Relaxed structures: MgPb2S2Se

In MgPb2S2Se, every Pb atom was replaced by Ge or Sn. Each began in the structure of MgPb2S2Se, and the atoms and the lattice relaxed within its symmetry.

MgPb2S2Se (I4/mmm), relaxed in HSE06 (VASP):
{"group": "I4/mmm", "cell": {"a": 4.127, "c": 17.493}, "sites": [["Mg", "2b", 0, 0, 0.5], ["Pb", "4e", 0, 0, 0.1629], ["S", "4e", 0, 0, 0.3543], ["Se", "2a", 0, 0, 0]]}

MgPb2S2Se (I4/mmm), relaxed in SCAN (GPAW):
{"group": "I4/mmm", "cell": {"a": 4.124, "c": 17.416}, "sites": [["Mg", "2b", 0, 0, 0.5], ["Pb", "4e", 0, 0, 0.1644], ["S", "4e", 0, 0, 0.3534], ["Se", "2a", 0, 0, 0]]}

MgGe2S2Se (I4/mmm), unstable to distortion according to a learned potential, relaxed in PBEsol (VASP):
{"group": "I4/mmm", "cell": {"a": 3.8, "c": 16.184}, "sites": [["Ge", "4e", 0, 0, 0.1693], ["Mg", "2b", 0, 0, 0.5], ["S", "4e", 0, 0, 0.3353], ["Se", "2a", 0, 0, 0]]}

MgGe2S2Se (I4/mmm), unstable to distortion according to a learned potential, relaxed in r2SCAN (VASP):
{"group": "I4/mmm", "cell": {"a": 3.831, "c": 16.301}, "sites": [["Ge", "4e", 0, 0, 0.1685], ["Mg", "2b", 0, 0, 0.5], ["S", "4e", 0, 0, 0.3365], ["Se", "2a", 0, 0, 0]]}

MgSn2S2Se (I4/mmm), unstable to distortion according to a learned potential, relaxed in PBEsol (VASP):
{"group": "I4/mmm", "cell": {"a": 4.012, "c": 17.064}, "sites": [["Mg", "2b", 0, 0, 0.5], ["S", "4e", 0, 0, 0.3492], ["Se", "2a", 0, 0, 0], ["Sn", "4e", 0, 0, 0.1647]]}

MgSn2S2Se (I4/mmm), unstable to distortion according to a learned potential, relaxed in r2SCAN (VASP):
{"group": "I4/mmm", "cell": {"a": 4.037, "c": 17.61}, "sites": [["Mg", "2b", 0, 0, 0.5], ["S", "4e", 0, 0, 0.3567], ["Se", "2a", 0, 0, 0], ["Sn", "4e", 0, 0, 0.1594]]}

MgSn2S2Se (I4/mmm), unstable to distortion according to a learned potential, relaxed in SCAN (GPAW):
{"group": "I4/mmm", "cell": {"a": 4.037, "c": 17.484}, "sites": [["Mg", "2b", 0, 0, 0.5], ["S", "4e", 0, 0, 0.3554], ["Se", "2a", 0, 0, 0], ["Sn", "4e", 0, 0, 0.1604]]}

MgSn2S2Se (I4/mmm), held on the lattice of MgPb2S2Se, relaxed in HSE06 (VASP):
{"group": "I4/mmm", "cell": {"a": 4.127, "c": 17.49}, "sites": [["Mg", "2b", 0, 0, 0.5], ["S", "4e", 0, 0, 0.3562], ["Se", "2a", 0, 0, 0], ["Sn", "4e", 0, 0, 0.1584]]}

MgSn2S2Se (I4/mmm), held on the lattice of MgPb2S2Se, relaxed in PBEsol (VASP):
{"group": "I4/mmm", "cell": {"a": 4.094, "c": 17.237}, "sites": [["Mg", "2b", 0, 0, 0.5], ["S", "4e", 0, 0, 0.3505], ["Se", "2a", 0, 0, 0], ["Sn", "4e", 0, 0, 0.1629]]}

MgSn2S2Se (I4/mmm), held on the lattice of MgPb2S2Se, relaxed in r2SCAN (VASP):
{"group": "I4/mmm", "cell": {"a": 4.135, "c": 17.466}, "sites": [["Mg", "2b", 0, 0, 0.5], ["S", "4e", 0, 0, 0.3558], ["Se", "2a", 0, 0, 0], ["Sn", "4e", 0, 0, 0.1592]]}
